Relaxed structures: Ti3Nb3Ge2Si

Films of Ti3Nb3Ge2Si with (10-10) faces were cut to different thicknesses. Each has the bulk's composition, and bare surfaces. Indices refer to the conventional cell of the ordered crystal (P-62m). The in-plane lattice was held at the bulk's, and all atoms relaxed.

Ti3Nb3Ge2Si (P-62m), relaxed in r2SCAN+SOC:
{"group": "P-62m", "cell": {"a": 6.839, "c": 3.606}, "sites": [["Ge", "2c", "1/3", "2/3", 0], ["Nb", "3g", 0, 0.411, 0.5], ["Si", "1b", 0, 0, 0.5], ["Ti", "3f", 0, 0.7504, 0]]}

The (10-10) surface of Ti3Nb3Ge2Si (P-62m), 5.9 Å film, relaxed in r2SCAN:
9
Lattice="6.8392 0 0 0 3.6057 0 0 0 17.8397" pbc="T T F"
Nb 2.004 1.803 6.761
Ge 0.005 0 6.958
Ti 4.246 0 7.33
Ti 1.783 0 8.92
Si 3.506 1.803 8.92
Nb 6.138 1.803 8.92
Ti 4.246 0 10.509
Ge 0.005 0 10.881
Nb 2.004 1.803 11.079

The (10-10) surface of Ti3Nb3Ge2Si (P-62m), 5.9 Å film, relaxed in PBEsol:
9
Lattice="6.8024 0 0 0 3.567 0 0 0 17.8397" pbc="T T F"
Nb 2.001 1.783 6.783
Ge 0.002 0 6.954
Ti 4.227 0 7.332
Ti 1.76 0 8.92
Si 3.489 1.784 8.92
Nb 6.098 1.784 8.92
Ti 4.227 0 10.507
Ge 0.002 0 10.886
Nb 2.001 1.783 11.057

The (10-10) surface of Ti3Nb3Ge2Si (P-62m), 5.9 Å film, relaxed in r2SCAN+SOC:
9
Lattice="6.839 0 0 0 3.6061 0 0 0 17.8397" pbc="T T F"
Nb 2.004 1.803 6.761
Ge 0.005 0 6.959
Ti 4.246 0 7.331
Ti 1.783 0 8.92
Si 3.506 1.803 8.92
Nb 6.138 1.803 8.92
Ti 4.246 0 10.509
Ge 0.005 0 10.881
Nb 2.004 1.803 11.079

The (10-10) surface of Ti3Nb3Ge2Si (P-62m), 11.8 Å film, relaxed in r2SCAN:
18
Lattice="6.8392 0 0 0 3.6057 0 0 0 23.7308" pbc="T T F"
Nb 1.98 1.803 6.738
Ge 6.805 0 6.935
Ti 4.237 0 7.273
Si 3.484 1.803 8.843
Ti 1.749 0 8.865
Nb 6.176 1.803 8.954
Ti 4.275 0 10.372
Ge 0.021 0 10.873
Nb 2.049 1.803 11.308
Nb 5.469 1.803 12.423
Ge 3.441 0 12.857
Ti 0.856 0 13.359
Nb 2.757 1.803 14.777
Ti 5.168 0 14.866
Si 0.065 1.803 14.888
Ti 0.817 0 16.458
Ge 3.385 0 16.796
Nb 5.399 1.803 16.992

The (10-10) surface of Ti3Nb3Ge2Si (P-62m), 11.8 Å film, relaxed in PBEsol:
18
Lattice="6.8024 0 0 0 3.567 0 0 0 23.7308" pbc="T T F"
Nb 1.968 1.784 6.776
Ge 6.759 0 6.949
Ti 4.204 0 7.284
Ti 1.729 0 8.878
Si 3.468 1.784 8.863
Nb 6.146 1.784 8.977
Ti 4.264 0 10.382
Ge 0.028 0 10.884
Nb 2.044 1.783 11.309
Nb 5.446 1.783 12.422
Ge 3.429 0 12.847
Ti 0.863 0 13.348
Nb 2.745 1.784 14.754
Ti 5.13 0 14.853
Si 0.067 1.784 14.867
Ti 0.802 0 16.447
Ge 3.358 0 16.782
Nb 5.37 1.784 16.955

The (10-10) surface of Ti3Nb3Ge2Si (P-62m), 11.8 Å film, relaxed in r2SCAN+SOC:
18
Lattice="6.839 0 0 0 3.6061 0 0 0 23.7308" pbc="T T F"
Nb 1.98 1.803 6.739
Ge 6.804 0 6.936
Ti 4.237 0 7.274
Si 3.484 1.803 8.843
Ti 1.749 0 8.865
Nb 6.177 1.803 8.954
Ti 4.275 0 10.372
Ge 0.021 0 10.874
Nb 2.049 1.803 11.308
Nb 5.468 1.803 12.423
Ge 3.441 0 12.857
Ti 0.856 0 13.359
Nb 2.757 1.803 14.777
Ti 5.168 0 14.866
Si 0.065 1.803 14.887
Ti 0.817 0 16.457
Ge 3.385 0 16.795
Nb 5.399 1.803 16.992

The (10-10) surface of Ti3Nb3Ge2Si (P-62m), 17.7 Å film, relaxed in r2SCAN:
27
Lattice="6.8392 0 0 0 3.6057 0 0 0 29.622" pbc="T T F"
Nb 1.942 1.803 6.714
Ge 6.765 0 6.92
Ti 4.201 0 7.219
Ti 1.723 0 8.837
Si 3.47 1.803 8.8
Nb 6.17 1.803 8.969
Ti 4.263 0 10.329
Ge 0.012 0 10.864
Nb 2.045 1.803 11.318
Nb 5.479 1.803 12.422
Ge 3.464 0 12.83
Ti 0.898 0 13.321
Ti 5.171 0 14.811
Si 0.048 1.803 14.811
Nb 2.826 1.803 14.811
Ti 0.898 0 16.301
Ge 3.464 0 16.792
Nb 5.479 1.803 17.2
Nb 2.045 1.803 18.304
Ge 0.012 0 18.758
Ti 4.263 0 19.293
Nb 6.17 1.803 20.653
Ti 1.723 0 20.785
Si 3.47 1.803 20.822
Ti 4.201 0 22.403
Ge 6.765 0 22.702
Nb 1.942 1.803 22.908

The (10-10) surface of Ti3Nb3Ge2Si (P-62m), 17.7 Å film, relaxed in PBEsol:
27
Lattice="6.8024 0 0 0 3.567 0 0 0 29.622" pbc="T T F"
Nb 1.936 1.784 6.77
Ge 6.727 0 6.953
Ti 4.172 0 7.254
Si 3.454 1.783 8.843
Ti 1.706 0 8.872
Nb 6.138 1.784 8.999
Ti 4.249 0 10.363
Ge 0.016 0 10.886
Nb 2.034 1.783 11.336
Nb 5.45 1.784 12.43
Ge 3.443 0 12.841
Ti 0.894 0 13.326
Ti 5.136 0 14.811
Si 0.046 1.784 14.811
Nb 2.813 1.784 14.811
Ti 0.894 0 16.296
Ge 3.443 0 16.781
Nb 5.45 1.784 17.192
Nb 2.034 1.783 18.286
Ge 0.016 0 18.736
Ti 4.249 0 19.259
Nb 6.138 1.784 20.623
Ti 1.706 0 20.75
Si 3.454 1.783 20.779
Ti 4.172 0 22.368
Ge 6.727 0 22.669
Nb 1.936 1.784 22.852

The (10-10) surface of Ti3Nb3Ge2Si (P-62m), 17.7 Å film, relaxed in r2SCAN+SOC:
27
Lattice="6.839 0 0 0 3.6061 0 0 0 29.622" pbc="T T F"
Nb 1.942 1.803 6.714
Ge 6.765 0 6.921
Ti 4.201 0 7.22
Ti 1.723 0 8.837
Si 3.47 1.803 8.8
Nb 6.17 1.803 8.969
Ti 4.263 0 10.329
Ge 0.012 0 10.864
Nb 2.045 1.803 11.319
Nb 5.479 1.803 12.422
Ge 3.464 0 12.831
Ti 0.897 0 13.321
Ti 5.171 0 14.811
Si 0.048 1.803 14.811
Nb 2.826 1.803 14.811
Ti 0.897 0 16.301
Ge 3.464 0 16.791
Nb 5.479 1.803 17.2
Nb 2.045 1.803 18.303
Ge 0.012 0 18.758
Ti 4.263 0 19.293
Nb 6.17 1.803 20.653
Ti 1.723 0 20.784
Si 3.47 1.803 20.822
Ti 4.201 0 22.402
Ge 6.765 0 22.701
Nb 1.942 1.803 22.908
